Crystal record: Hf2TiNb4N7 (Imm2)

The starting structure is that of NbN (Fm-3m), with 1/7 of the Nb replaced by Ti and 2/7 of the Nb replaced by Hf in one ordered arrangement.

The geometry is from PBEsol (VASP, 520 eV cutoff) under symmetry constraints. Values from the machine-learned potential PET-MAD-S 1.6 follow a separate relaxation.

Computing times, on virtual CPUs of a shared server
Method | k-points | One run
PBEsol (VASP) | 9×9×9 | 4.1 min on 8 CPUs
MS2 (VASP) | 9×9×9 | 10 min on 8 CPUs
PET-MAD-S 1.6 | n/a | under 1 s on 1 CPU
One run is the wall time to compute the 14-atom cell from scratch, at fixed geometry with those k-points, plus any analysis of its bands, orbitals and charges, which differs between methods.

A machine-learned potential finds that this structure, once disturbed, distorts and gains at least 16 meV per atom. The density of states is a broadened average over interpolated bands, and can be 20% or more from the value at the Fermi level itself. The k-mesh alone can make changes of about 3% in the density of states, so its trend here is hardly resolved.

data_Hf2TiNb4N7
_symmetry_space_group_name_H-M 'Imm2'
_symmetry_Int_Tables_number 44
_cell_length_a 3.086
_cell_length_b 4.393
_cell_length_c 21.915
_cell_angle_alpha 90
_cell_angle_beta 90
_cell_angle_gamma 90
loop_
_atom_site_label
_atom_site_fract_x
_atom_site_fract_y
_atom_site_fract_z
N1 0 0 0.9988
N2 0 0 0.5693
N3 0 0 0.1464
N4 0 0 0.717
N5 0 0 0.2864
N6 0 0 0.8519
N7 0 0 0.4297
Ti1 0 0.5 0.2878
Nb1 0.5 0 0.0756
Nb2 0 0.5 0.1406
Nb3 0.5 0 0.3581
Nb4 0 0.5 0.4226
Hf1 0.5 0 0.4995
Hf2 0.5 0 0.2163

Method | Formation energy (eV/atom) | Volume per atom (Å³) | Density of states within 0.4 eV of E_F (states/eV per atom)
PBEsol | −1.548 | 10.61 | 0.42
PET-MAD-S 1.6 | −1.514 | 10.92 | n/a

It has no band gap in PBEsol.

At 0 K, PET-MAD-S 1.6 finds it unstable, with imaginary vibration at the zone centre (down to 121i cm⁻¹).